Crystal record: Er3Co11C4 (P6/mmm)

The starting structure is that of Pr3Co11B4 (P6/mmm), with Pr replaced by Er, and B replaced by C.

Method
VASP relaxed the atoms and the lattice in PBE, with PBE PAW potentials (C, Co, Er_3), a 520 eV cutoff, Gaussian smearing of 0.1 eV and 6×6×3 k-points along the computed cell's own vectors. The spins are collinear and spin–orbit coupling is left out, so no moment has an orbital part. An atom's moment is the part within a sphere round it, so the atoms' moments needn't add up to the cell's. In a test, such moments on V to Ni lay typically 0.2 to 0.4 μB from measured ordered moments. In a test, a search of spin orders like the one below ended with antiparallel spins for three in four known antiferromagnets, and with parallel ones for seven in eight ferromagnets.

Computing times, on virtual CPUs of a shared server
Method | k-points | Work | Runs | Total CPU time
PBE (VASP) | 6×6×3 | 1 cell of 18 atoms, relaxed | 4 | 54 min
A total includes any relaxation, mostly from another method's geometry, and further runs for band edges, spin states, other properties or references, whose cells and meshes can differ.

The 4f electrons of Er are frozen in the core, as in Er³⁺, so no computed moment includes theirs. By Hund's rules the free ion has 9 μB, from spin and orbit together, and a crystal's field can lower that. The PBE formation energy is against the pure elements, each relaxed by the same method, and has no fitted corrections. In a test on known compounds, such values lay typically 0.05 eV per atom from measured enthalpies, and over 0.18 in one case of ten. It doesn't show whether the crystal is stable against other compounds.

Structure
The crystal is hexagonal, P6/mmm (No. 191), with a = 4.991 Å, c = 9.501 Å. These and the sites are of the conventional cell, and the computed one has 18 atoms.

Element | Site | Position | Spin moment in PBE, without the 4f electrons of Er (μB)
C | 4h | 1/3, 2/3, 0.3495 | 0.00
Co | 3g | 0, 1/2, 1/2 | 0.11
Co | 6i | 0, 1/2, 0.2160 | 0.31
Co | 2c | 1/3, 2/3, 0 | 1.59
Er | 2e | 0, 0, 0.3415 | −0.10
Er | 1a | 0, 0, 0 | −0.16

Results
Net spin moment of the 18-atom cell, without the 4f electrons of Er: PBE gives 4.90 μB
Formation energy: PBE gives −0.163 eV/atom
Volume: PBE gives 11.39 Å³ per atom

In PBE the state given has parallel spins, and no gap or one of under 0.1 eV. Its spins started with sizes of 2.5 μB on Co. The crystal was first relaxed from a start with parallel spins, and one other pattern of signs was then tried at that geometry. The first state is the one given. The other had antiparallel spins that cancel, and lay 34 meV per atom of Co above it. An order that wasn't tried may lie lower. The relaxation kept the symmetry of the atoms and their starting spins. Any distortions of under 0.02 Å were then averaged out.